Relaxed structures: La3Al11

The amount of Zn in La3Al11 was varied, by putting it in place of one Al atom (10-fold site) in cells of 28 and 14 atoms. In each cell the atoms and the lattice relaxed.

La3Al11 (Immm), relaxed in r2SCAN (VASP):
{"group": "Immm", "cell": {"a": 4.424, "b": 10.089, "c": 13.132}, "sites": [["Al", "2a", 0, 0, 0], ["Al", "4h", 0, 0.2835, 0.5], ["Al", "8l", 0, 0.1333, 0.334], ["Al", "8l", 0, 0.2257, 0.1358], ["La", "2d", 0, 0.5, 0], ["La", "4j", 0, 0.5, 0.3165]]}

La3Al11 (Immm), relaxed in PBEsol (VASP):
{"group": "Immm", "cell": {"a": 4.399, "b": 10.051, "c": 13.032}, "sites": [["Al", "2a", 0, 0, 0], ["Al", "4h", 0, 0.2858, 0.5], ["Al", "8l", 0, 0.132, 0.3347], ["Al", "8l", 0, 0.2255, 0.137], ["La", "2d", 0, 0.5, 0], ["La", "4j", 0, 0.5, 0.3163]]}

Zn substituting for Al (10-fold site) in La3Al11 (Immm), 4.55% Zn, relaxed in r2SCAN (VASP):
28
Lattice="2.2123 5.0635 6.5273 2.2123 -5.0635 6.5273 8.8377 0 0.0038" pbc="T T T"
La 2.207 -0.002 2.388
La 6.632 -0.001 2.393
Al 4.422 -1.343 4.363
Al 8.84 -1.34 4.41
Al 4.42 1.345 4.352
Al 8.842 1.338 4.365
Al 2.211 2.775 4.742
Al 6.632 2.774 4.722
Al 2.203 -2.782 4.782
Al 6.639 -2.78 4.778
Al 4.422 -2.868 6.528
Zn 8.841 -2.841 6.53
La 2.229 0.017 6.527
La 6.614 0.017 6.53
Al 4.422 2.861 6.528
Al 8.841 2.872 6.53
Al 6.636 5.049 6.527
Al 11.045 5.049 6.533
Al 6.64 -2.782 8.274
Al 11.042 -2.78 8.283
Al 6.632 2.775 8.314
Al 11.049 2.774 8.339
Al 4.422 -1.343 8.693
Al 8.841 -1.34 8.65
Al 4.423 1.345 8.704
Al 8.839 1.338 8.695
La 6.637 -0.002 10.668
La 11.049 -0.001 10.668

Zn substituting for Al (10-fold site) in La3Al11 (Immm), 4.55% Zn, relaxed in PBEsol (VASP):
28
Lattice="2.1982 5.0469 6.4738 2.1982 -5.0469 6.4738 8.7816 0 0.0038" pbc="T T T"
La 2.193 -0.001 2.371
La 6.589 0 2.376
Al 4.393 -1.326 4.338
Al 4.392 1.327 4.323
Al 8.786 1.321 4.336
Al 8.784 -1.323 4.388
Al 2.186 -2.775 4.733
Al 6.6 -2.774 4.728
Al 2.197 2.768 4.687
Al 6.59 2.768 4.664
Al 4.394 -2.884 6.475
Zn 8.784 -2.853 6.477
La 2.215 0.018 6.474
La 6.572 0.018 6.475
Al 4.394 2.873 6.475
Al 8.784 2.885 6.477
Al 6.598 5.034 6.474
Al 10.971 5.034 6.48
Al 6.601 -2.775 8.216
Al 10.969 -2.774 8.226
Al 6.59 2.768 8.262
Al 10.979 2.768 8.289
Al 4.394 -1.326 8.611
Al 8.785 -1.323 8.565
Al 4.395 1.327 8.627
Al 8.783 1.321 8.617
La 6.594 -0.001 10.579
La 10.98 0 10.577

Zn substituting for Al (10-fold site) in La3Al11 (Immm), 9.09% Zn, relaxed in r2SCAN (VASP):
14
Lattice="-4.4207 0 0.0036 2.2155 5.0737 -6.4879 2.2155 -5.0737 -6.4879" pbc="T T T"
La 2.22 0 -10.597
Al 0.007 1.344 -8.654
Al 0.007 -1.341 -8.591
Al 2.217 2.779 -8.297
Al 2.217 -2.794 -8.172
Zn 0.005 -2.834 -6.486
La 2.216 0.038 -6.488
Al 0.005 2.872 -6.486
Al 2.216 5.024 -6.488
Al -2.207 -2.794 -4.801
Al -2.207 2.779 -4.676
Al 0.004 -1.341 -4.381
Al 0.003 1.344 -4.318
La -2.21 0 -2.375

Zn substituting for Al (10-fold site) in La3Al11 (Immm), 9.09% Zn, relaxed in PBEsol (VASP):
14
Lattice="-4.3923 0 0.004 2.202 5.0553 -6.434 2.202 -5.0553 -6.434" pbc="T T T"
La 2.207 0.001 -10.507
Al 0.008 1.326 -8.578
Al 0.008 -1.325 -8.504
Al 2.204 2.772 -8.244
Al 2.204 -2.785 -8.114
Zn 0.006 -2.853 -6.432
La 2.202 0.04 -6.434
Al 0.006 2.88 -6.432
Al 2.202 5.011 -6.434
Al -2.192 -2.785 -4.75
Al -2.192 2.772 -4.62
Al 0.004 -1.325 -4.36
Al 0.004 1.326 -4.286
La -2.195 0.001 -2.357
